Computed properties of Ti3Pt3Ge2Si (C2221)

Ti3Pt3Ge2Si was built from Ti3Pt3Ge2Si (I-4m2; itself made from TiPtGe by substitution) by rearranging the Si and Ge atoms into a pattern of space group C2221.

How was it computed?
The geometry is from PBE (GPAW, 550 eV cutoff) under symmetry constraints. Values from the machine-learned potential PET-MAD-S 1.6+D3(BJ) follow a separate relaxation.

Computing times, on virtual CPUs of a shared server
Method | k-points | One run
PBE (GPAW) | 3×3×3 | 5.7 min on 6 CPUs
r2SCAN (VASP) | 3×3×3 | not given
PET-MAD-S 1.6+D3(BJ) | n/a | under 1 s on 1 CPU
One run is the wall time to compute the 18-atom cell from scratch, at fixed geometry with those k-points, plus any analysis of its bands, orbitals and charges, which differs between methods.

Spin-orbit coupling is left out of the properties listed below, though the crystal holds Pt.

Where are the atoms?
The crystal is orthorhombic (C2221). Its primitive cell in extended XYZ format, in Å:
18
Lattice="-4.2131 4.2131 0 -4.2153 -4.2153 0 2.1076 2.1076 8.934" pbc="T T T"
Si 0 0 0.006
Si -2.107 2.107 2.972
Ge -4.214 -0.001 0.002
Ge -2.108 -2.108 2.976
Ge 0 0 5.954
Ge -4.214 -0.001 5.958
Ti -2.107 2.107 5.961
Ti -2.108 -2.108 5.951
Ti 0 0 2.97
Ti -4.214 -0.001 2.963
Ti -2.108 -2.108 0.015
Ti -2.107 2.107 0.008
Pt -6.356 -0.036 1.489
Pt -2.073 0.034 1.489
Pt -2.112 4.256 7.472
Pt -2.101 -0.043 7.472
Pt -4.171 2.1 4.44
Pt -0.042 2.113 4.44

What does the calculation predict?
Band gap (eV): PBE gives 0.87
Formation energy (eV/atom): PBE gives −0.878, PET-MAD-S 1.6+D3(BJ) gives −0.990
Volume per atom (Å³): PBE gives 17.63, PET-MAD-S 1.6+D3(BJ) gives 17.03
Bulk modulus (GPa): PET-MAD-S 1.6+D3(BJ) gives 169

In PBE the gap is direct in this ordered cell; the valence edge is mainly Ti d; the conduction edge is mainly Ti d.

What is known of its stability?
At 0 K, PET-MAD-S 1.6+D3(BJ) finds no imaginary vibration in a supercell of 72 atoms.